Crystal record: HfTa3O8 (P4/mmm)

HfTa3O8 was built from HfZr3O8 (P-4m2; itself made from ZrO2 by substitution) by replacing Zr by Ta.

The DFT code relaxed the cell in PBE, with the DFT code's soft PAW datasets, plane waves to 420 eV, Gaussian smearing of 0.1 eV. A copy was also relaxed with the machine-learned potential SevenNet-0 and r2SCAN.

Computing times, on virtual CPUs of a shared Intel Xeon (Granite Rapids) server
Method | k-points | One run
PBE | 9×9×3 | 40 s on 1 CPU
r2SCAN | 9×9×3 | 25 s on 1 CPU
SevenNet-0 | n/a | under 1 s on 1 CPU
One run is the wall time to compute the 12-atom cell from scratch, at fixed geometry with those k-points, plus any analysis of its bands, orbitals and charges, which differs between methods.

The density of states is a broadened average over interpolated bands, and can be 20% or more from the value at the Fermi level itself. The orbitals' densities at the program's own Fermi level add up to more than the PBE density of states. Two such values in three are over 10% too low, and some by half.

Formation energy (eV/atom): PBE gives −2.530, SevenNet-0 gives −2.666, r2SCAN gives −2.810
Volume per atom (Å³): PBE gives 10.60, SevenNet-0 gives 10.63, r2SCAN gives 10.37
Bulk modulus (GPa): SevenNet-0 gives 251
Density of states within 0.4 eV of E_F (states/eV per atom): PBE gives 0.75, r2SCAN gives 0.72
Highest phonon at Γ (cm⁻¹): PBE gives 634, SevenNet-0 gives 567

It has no band gap in PBE, and the states at the Fermi level are mainly Ta d.

At 0 K, PBE finds it unstable, with imaginary vibration at the zone centre (down to 176i cm⁻¹).

{"space_group": "P4/mmm (No. 123)", "abc_angstrom": [3.568, 3.568, 9.988], "angles": [90, 90, 90], "sites": [["O", "4i", 0, 0.5, 0.1291], ["O", "4i", 0, 0.5, 0.3718], ["Ta", "2g", 0, 0, 0.245], ["Ta", "1c", 0.5, 0.5, 0], ["Hf", "1d", 0.5, 0.5, 0.5]]}